NiAg2Cu3Sn6 (P3m1)

This crystal was derived from CoAu2Cu3Sn6 (P3m1; itself made from SnCu by substitution) by replacing Au by Ag, then replacing Co by Ni.

Method
r2SCAN: meta-GGA DFT (VASP), gave the structure
PBEsol: plane-wave DFT (GPAW), relaxed for itself
PET-OMat-S: machine-learned potential, relaxed for itself

Computing times, on virtual CPUs of a shared Intel Xeon server
Method | k-points | One run
r2SCAN (VASP) | 8×8×2 | not given
PBEsol (GPAW) | 8×8×2 | 1.6 min on 8 CPUs
rSCAN (GPAW) | 8×8×2 | 19 min on 8 CPUs
MVS (VASP) | 8×8×2 | not given
PET-OMat-S | n/a | under 1 s on 1 CPU
One run is the wall time to compute the 12-atom cell from scratch, at fixed geometry with those k-points, plus any analysis of its bands, orbitals and charges, which differs between methods.

The properties listed below are for a state with no moment on Ni. Optical values are for the mean permittivity over polarisations, from direct transitions, broadened by 0.1 eV or more, and lack excitons, local fields and phonons. They have a k-mesh of their own (12×12×4), which can leave them a few per cent off. Free electrons have Gaussian fillings of 0.2 eV here, and an assumed damping of 0.1 eV. In tests on known metals, the reflectance of orange or red light was typically 5 points off, but up to 30 in coloured ones such as copper and gold. In tests on known crystals, the index and extinction at 193 nm were typically 0.1 off, and at times 0.6. The density of states is a broadened average over interpolated bands, and can be 20% or more from the value at the Fermi level itself.

Structure
The crystal is trigonal (P3m1). Its primitive cell in POSCAR format:
NiAg2Cu3Sn6
1.0
4.1512 0 0
-2.0756 3.595 0
0 0 15.8779
Ni Cu Sn Ag
1 3 6 2
Direct
0 0 0.991
0 0 0.3328
0 0 0.6769
0 0 0.8352
0.3333 0.6667 0.0569
0.6667 0.3333 0.2581
0.3333 0.6667 0.4063
0.6667 0.3333 0.604
0.3333 0.6667 0.7547
0.6667 0.3333 0.9192
0 0 0.1598
0 0 0.5052

Properties
Property | r2SCAN | PBEsol | PET-OMat-S
Formation energy (eV/atom) | 0.000 | −0.090 | −0.040
Volume per atom (Å³) | 19.75 | 19.25 | 20.53
Reflectance at 589 nm (%) | 72.6 | 75.3 | n/a
Refractive index at 589 nm | 2.39 | 2.23 | n/a
Extinction coefficient at 193 nm | 1.94 | 1.98 | n/a
Bulk modulus (GPa) | n/a | n/a | 67
Density of states within 0.4 eV of E_F (states/eV per atom) | 0.36 | 0.37 | n/a

It has no band gap in r2SCAN.

Stability
At 0 K, PET-OMat-S finds no imaginary vibration in a supercell of 48 atoms.